Relaxed structures: RuPt3

The outermost plane of Pt on both faces of a (110) film of RuPt3 was replaced by Ni, Pd or Au. The film has 20 atoms in its cell. They relaxed, at the in-plane lattice that an earlier step gave it.

A (110) film of RuPt3, about 10 Å thick ({100} on the underlying cubic axes), relaxed in PBEsol:
20
Lattice="7.8054 0 0 0 3.8656 0 0 0 20.7457" pbc="T T F"
Pt 1.908 0 6.542
Pt 5.897 0 6.542
Pt 3.903 1.933 6.55
Ru 0 1.933 6.651
Ru 0 0 8.342
Pt 3.903 0 8.469
Pt 1.884 1.933 8.455
Pt 5.921 1.933 8.455
Pt 1.823 0 10.373
Pt 5.982 0 10.373
Ru 0 1.933 10.373
Pt 3.903 1.933 10.373
Pt 3.903 0 12.277
Pt 1.884 1.933 12.291
Pt 5.921 1.933 12.291
Ru 0 0 12.404
Ru 0 1.933 14.095
Pt 1.908 0 14.204
Pt 5.897 0 14.204
Pt 3.903 1.933 14.196

A (110) film of RuPt3, about 10 Å thick ({100} on the underlying cubic axes), relaxed in r2SCAN:
20
Lattice="7.8054 0 0 0 3.8656 0 0 0 20.7457" pbc="T T F"
Pt 1.906 0 6.488
Pt 5.9 0 6.488
Pt 3.903 1.933 6.502
Ru 0 1.933 6.619
Ru 0 0 8.3
Pt 1.885 1.933 8.437
Pt 5.92 1.933 8.437
Pt 3.903 0 8.45
Pt 1.814 0 10.373
Pt 5.991 0 10.373
Ru 0 1.933 10.373
Pt 3.903 1.933 10.373
Pt 3.903 0 12.295
Pt 1.885 1.933 12.309
Pt 5.92 1.933 12.309
Ru 0 0 12.446
Ru 0 1.933 14.127
Pt 3.903 1.933 14.244
Pt 1.906 0 14.257
Pt 5.9 0 14.257

A (110) film of RuPt3, about 10 Å thick ({100} on the underlying cubic axes), with Ni for the outermost Pt, spin-polarized, relaxed in PBEsol:
20
Lattice="7.8054 0 0 0 3.8656 0 0 0 20.6622" pbc="T T F"
Ru 0 1.933 6.677
Ni 1.871 0 6.753
Ni 5.935 0 6.753
Ni 3.903 1.933 6.783
Ru 0 0 8.336
Pt 3.903 0 8.36
Pt 1.911 1.933 8.395
Pt 5.894 1.933 8.395
Pt 1.854 0 10.331
Pt 5.951 0 10.331
Ru 0 1.933 10.331
Pt 3.903 1.933 10.331
Ru 0 0 12.326
Pt 3.903 0 12.303
Pt 1.911 1.933 12.267
Pt 5.894 1.933 12.267
Ni 1.871 0 13.909
Ni 5.935 0 13.909
Ni 3.903 1.933 13.879
Ru 0 1.933 13.985

A (110) film of RuPt3, about 10 Å thick ({100} on the underlying cubic axes), with Ni for the outermost Pt, spin-polarized, relaxed in r2SCAN (doubtful):
20
Lattice="7.8054 0 0 0 3.8656 0 0 0 20.6622" pbc="T T F"
Ru 0 1.933 6.565
Ni 1.921 0 6.709
Ni 5.884 0 6.709
Ni 3.903 1.933 6.717
Ru 0 0 8.343
Pt 3.903 0 8.304
Pt 1.925 1.933 8.347
Pt 5.881 1.933 8.347
Pt 1.863 0 10.331
Pt 5.942 0 10.331
Ru 0 1.933 10.331
Pt 3.903 1.933 10.331
Ru 0 0 12.319
Pt 1.925 1.933 12.315
Pt 5.881 1.933 12.315
Pt 3.903 0 12.358
Ni 3.903 1.933 13.945
Ni 1.921 0 13.953
Ni 5.884 0 13.953
Ru 0 1.933 14.097

A (110) film of RuPt3, about 10 Å thick ({100} on the underlying cubic axes), with Pd for the outermost Pt, spin-polarized, relaxed in PBEsol:
20
Lattice="7.8054 0 0 0 3.8656 0 0 0 20.6622" pbc="T T F"
Pd 1.875 0 6.484
Pd 5.931 0 6.484
Pd 3.903 1.933 6.517
Ru 0 1.933 6.664
Ru 0 0 8.334
Pt 3.903 0 8.413
Pt 1.9 1.933 8.413
Pt 5.906 1.933 8.413
Pt 1.834 0 10.331
Pt 5.972 0 10.331
Ru 0 1.933 10.331
Pt 3.903 1.933 10.331
Pt 3.903 0 12.249
Pt 1.9 1.933 12.249
Pt 5.906 1.933 12.249
Ru 0 0 12.329
Ru 0 1.933 13.998
Pd 3.903 1.933 14.146
Pd 1.875 0 14.178
Pd 5.931 0 14.178

A (110) film of RuPt3, about 10 Å thick ({100} on the underlying cubic axes), with Pd for the outermost Pt, spin-polarized, relaxed in r2SCAN (doubtful):
20
Lattice="7.8054 0 0 0 3.8656 0 0 0 20.6622" pbc="T T F"
Pd 1.874 0 6.423
Pd 5.931 0 6.423
Pd 3.903 1.933 6.458
Ru 0 1.933 6.603
Ru 0 0 8.327
Pt 3.903 0 8.388
Pt 1.901 1.933 8.389
Pt 5.904 1.933 8.389
Pt 1.838 0 10.331
Pt 5.968 0 10.331
Ru 0 1.933 10.331
Pt 3.903 1.933 10.331
Ru 0 0 12.335
Pt 3.903 0 12.274
Pt 1.901 1.933 12.273
Pt 5.904 1.933 12.273
Ru 0 1.933 14.059
Pd 1.874 0 14.239
Pd 5.931 0 14.239
Pd 3.903 1.933 14.204

A (110) film of RuPt3, about 10 Å thick ({100} on the underlying cubic axes), with Au for the outermost Pt, spin-polarized, relaxed in PBEsol:
20
Lattice="7.8054 0 0 0 3.8656 0 0 0 20.6622" pbc="T T F"
Au 1.897 0 6.33
Au 5.909 0 6.33
Au 3.903 1.933 6.384
Ru 0 1.933 6.618
Ru 0 0 8.348
Pt 3.903 0 8.442
Pt 1.888 1.933 8.417
Pt 5.917 1.933 8.417
Pt 1.824 0 10.331
Pt 5.982 0 10.331
Ru 0 1.933 10.331
Pt 3.903 1.933 10.331
Pt 3.903 0 12.22
Pt 1.888 1.933 12.245
Pt 5.917 1.933 12.245
Ru 0 0 12.314
Ru 0 1.933 14.044
Au 1.897 0 14.333
Au 5.909 0 14.333
Au 3.903 1.933 14.278

A (110) film of RuPt3, about 10 Å thick ({100} on the underlying cubic axes), with Au for the outermost Pt, spin-polarized, relaxed in r2SCAN (doubtful):
20
Lattice="7.8054 0 0 0 3.8656 0 0 0 20.6622" pbc="T T F"
Au 1.909 0 6.23
Au 5.896 0 6.23
Au 3.903 1.933 6.294
Ru 0 1.933 6.558
Ru 0 0 8.307
Pt 3.903 0 8.392
Pt 1.899 1.933 8.395
Pt 5.906 1.933 8.395
Pt 1.841 0 10.331
Pt 5.964 0 10.331
Ru 0 1.933 10.331
Pt 3.903 1.933 10.331
Pt 3.903 0 12.27
Pt 1.899 1.933 12.267
Pt 5.906 1.933 12.267
Ru 0 0 12.355
Ru 0 1.933 14.104
Au 1.909 0 14.432
Au 5.896 0 14.432
Au 3.903 1.933 14.368
